Relaxed structures from a DFT study of 2H-MoS2 (P63/mmc) with P on 6.25% of the S sites (2.3×10²¹ cm⁻³); bulk layered crystal, periodic array of neutral dopants, at the undoped r2SCAN+rVV10 lattice

They can include metastable forms, forms that only their symmetry keeps from distorting, and reference structures, such as a clean host or a free molecule. Many lattices were held, and may come from another functional.

A doped cell (Mo8PS15), relaxed in r2SCAN+rVV10 on the undoped crystal's lattice:
{"group": "P3m1", "cell": {"a": 6.346, "c": 12.436}, "sites": [["Mo", "1a", 0, 0, 0.2551], ["Mo", "1b", "1/3", "2/3", 0.7476], ["Mo", "3d", 0.0004, 0.5002, 0.2542], ["Mo", "3d", 0.3335, 0.1667, 0.747], ["P", "1b", "1/3", "2/3", 0.3799], ["S", "1a", 0, 0, 0.6221], ["S", "1a", 0, 0, 0.8724], ["S", "1b", "1/3", "2/3", 0.1291], ["S", "3d", 0.0014, 0.5007, 0.622], ["S", "3d", 0.3301, 0.1651, 0.1291], ["S", "3d", 0.334, 0.167, 0.3789], ["S", "3d", 0.5002, 0.0004, 0.8727]]}
